Relaxed structures: SrY4Rh5

Films of SrY4Rh5 with (110) faces were cut to different thicknesses. Each has the bulk's composition, and bare surfaces. The in-plane lattice was held at the bulk's, and all atoms relaxed.

SrY4Rh5 (P4/mmm), relaxed in PBEsol:
{"group": "P4/mmm", "cell": {"a": 3.412, "c": 17.143}, "sites": [["Rh", "1d", 0.5, 0.5, 0.5], ["Rh", "2h", 0.5, 0.5, 0.12], ["Rh", "2h", 0.5, 0.5, 0.3074], ["Sr", "1a", 0, 0, 0], ["Y", "2g", 0, 0, 0.2064], ["Y", "2g", 0, 0, 0.4023]]}

The (110) surface of SrY4Rh5 (P4/mmm), 4.8 Å film, relaxed in r2SCAN:
20
Lattice="17.3239 0 0 0 4.8739 0 0 0 15.4124" pbc="T T F"
Sr 0 2.437 6.192
Y 3.663 2.437 6.376
Y 13.661 2.437 6.376
Y 6.996 2.437 6.454
Y 10.328 2.437 6.454
Rh 8.662 0 6.743
Rh 5.357 0 6.767
Rh 11.967 0 6.767
Rh 2.171 0 6.929
Rh 15.153 0 6.929
Rh 2.171 2.437 8.484
Rh 15.153 2.437 8.484
Rh 5.357 2.437 8.646
Rh 11.967 2.437 8.646
Rh 8.662 2.437 8.669
Y 3.663 0 9.036
Y 6.996 0 8.958
Y 10.328 0 8.958
Y 13.661 0 9.036
Sr 0 0 9.221

The (110) surface of SrY4Rh5 (P4/mmm), 4.8 Å film, relaxed in PBEsol:
20
Lattice="17.1442 0 0 0 4.8252 0 0 0 15.4124" pbc="T T F"
Sr 0 2.413 6.219
Y 3.625 2.413 6.365
Y 13.519 2.413 6.365
Y 6.923 2.413 6.455
Y 10.221 2.413 6.455
Rh 5.285 0 6.795
Rh 8.572 0 6.767
Rh 11.859 0 6.795
Rh 2.141 0 6.95
Rh 15.004 0 6.95
Rh 2.141 2.413 8.463
Rh 15.004 2.413 8.463
Rh 5.285 2.413 8.618
Rh 8.572 2.413 8.645
Rh 11.859 2.413 8.618
Y 3.625 0 9.048
Y 6.923 0 8.957
Y 10.221 0 8.957
Y 13.519 0 9.048
Sr 0 0 9.193

The (110) surface of SrY4Rh5 (P4/mmm), 7.2 Å film, relaxed in r2SCAN:
30
Lattice="17.3239 0 0 0 4.8739 0 0 0 17.8248" pbc="T T F"
Sr 0 2.437 6.03
Y 3.568 2.437 6.485
Y 6.971 2.437 6.453
Y 10.353 2.437 6.453
Y 13.756 2.437 6.485
Rh 2.174 0 6.62
Rh 5.33 0 6.643
Rh 11.994 0 6.643
Rh 15.15 0 6.62
Rh 8.662 0 6.657
Sr 0 0 8.912
Y 3.611 0 8.912
Y 6.98 0 8.912
Y 10.344 0 8.912
Y 13.713 0 8.912
Rh 2.081 2.437 8.912
Rh 5.341 2.437 8.912
Rh 8.662 2.437 8.912
Rh 11.983 2.437 8.912
Rh 15.243 2.437 8.912
Rh 2.174 0 11.205
Rh 5.33 0 11.182
Rh 8.662 0 11.168
Rh 11.994 0 11.182
Rh 15.15 0 11.205
Y 3.568 2.437 11.34
Y 13.756 2.437 11.34
Y 6.971 2.437 11.372
Y 10.353 2.437 11.372
Sr 0 2.437 11.795

The (110) surface of SrY4Rh5 (P4/mmm), 7.2 Å film, relaxed in PBEsol:
30
Lattice="17.1442 0 0 0 4.8252 0 0 0 17.8248" pbc="T T F"
Sr 0 2.413 6.088
Y 3.536 2.413 6.504
Y 6.9 2.413 6.472
Y 10.244 2.413 6.472
Y 13.608 2.413 6.504
Rh 2.135 0 6.665
Rh 5.273 0 6.668
Rh 8.572 0 6.681
Rh 11.871 0 6.668
Rh 15.009 0 6.665
Sr 0 0 8.912
Y 3.582 0 8.912
Y 6.91 0 8.912
Y 10.234 0 8.912
Y 13.562 0 8.912
Rh 2.051 2.413 8.912
Rh 5.286 2.413 8.912
Rh 8.572 2.413 8.912
Rh 11.859 2.413 8.912
Rh 15.093 2.413 8.912
Rh 8.572 0 11.144
Rh 2.135 0 11.159
Rh 5.273 0 11.157
Rh 11.871 0 11.157
Rh 15.009 0 11.159
Y 3.536 2.413 11.321
Y 13.608 2.413 11.321
Y 6.9 2.413 11.353
Y 10.244 2.413 11.353
Sr 0 2.413 11.736

The (110) surface of SrY4Rh5 (P4/mmm), 9.6 Å film, relaxed in r2SCAN:
40
Lattice="17.3239 0 0 0 4.8739 0 0 0 20.2373" pbc="T T F"
Sr 0 2.437 5.994
Y 3.584 2.437 6.436
Y 6.972 2.437 6.447
Y 10.352 2.437 6.447
Y 13.74 2.437 6.436
Rh 2.187 0 6.624
Rh 15.137 0 6.624
Rh 5.324 0 6.69
Rh 8.662 0 6.699
Rh 12 0 6.69
Rh 2.064 2.437 8.742
Rh 15.26 2.437 8.742
Sr 0 0 8.824
Rh 5.319 2.437 8.812
Rh 8.662 2.437 8.812
Rh 12.005 2.437 8.812
Y 3.558 0 8.938
Y 6.965 0 8.922
Y 10.359 0 8.922
Y 13.766 0 8.938
Y 3.558 2.437 11.299
Y 6.965 2.437 11.315
Y 10.359 2.437 11.315
Y 13.766 2.437 11.299
Rh 5.319 0 11.426
Rh 8.662 0 11.425
Rh 12.005 0 11.426
Sr 0 2.437 11.413
Rh 2.064 0 11.496
Rh 15.26 0 11.496
Rh 5.324 2.437 13.547
Rh 8.662 2.437 13.538
Rh 12 2.437 13.547
Rh 2.187 2.437 13.613
Rh 15.137 2.437 13.613
Y 3.584 0 13.801
Y 6.972 0 13.79
Y 10.352 0 13.79
Y 13.74 0 13.801
Sr 0 0 14.243

The (110) surface of SrY4Rh5 (P4/mmm), 9.6 Å film, relaxed in PBEsol:
40
Lattice="17.1442 0 0 0 4.8252 0 0 0 20.2373" pbc="T T F"
Sr 0 2.413 6.073
Y 3.553 2.413 6.462
Y 6.902 2.413 6.472
Y 10.243 2.413 6.472
Y 13.591 2.413 6.462
Rh 2.151 0 6.687
Rh 5.266 0 6.729
Rh 8.572 0 6.735
Rh 11.878 0 6.729
Rh 14.993 0 6.687
Rh 2.036 2.413 8.743
Rh 15.109 2.413 8.743
Rh 5.265 2.413 8.813
Rh 8.572 2.413 8.815
Rh 11.879 2.413 8.813
Sr 0 0 8.857
Y 6.895 0 8.937
Y 10.249 0 8.937
Y 3.527 0 8.959
Y 13.617 0 8.959
Y 3.527 2.413 11.278
Y 6.895 2.413 11.3
Y 10.249 2.413 11.3
Y 13.617 2.413 11.278
Rh 5.265 0 11.424
Rh 8.572 0 11.422
Rh 11.879 0 11.424
Sr 0 2.413 11.38
Rh 2.036 0 11.494
Rh 15.109 0 11.494
Rh 5.266 2.413 13.508
Rh 8.572 2.413 13.503
Rh 11.878 2.413 13.508
Rh 2.151 2.413 13.55
Rh 14.993 2.413 13.55
Y 3.553 0 13.775
Y 6.902 0 13.765
Y 10.243 0 13.765
Y 13.591 0 13.775
Sr 0 0 14.165
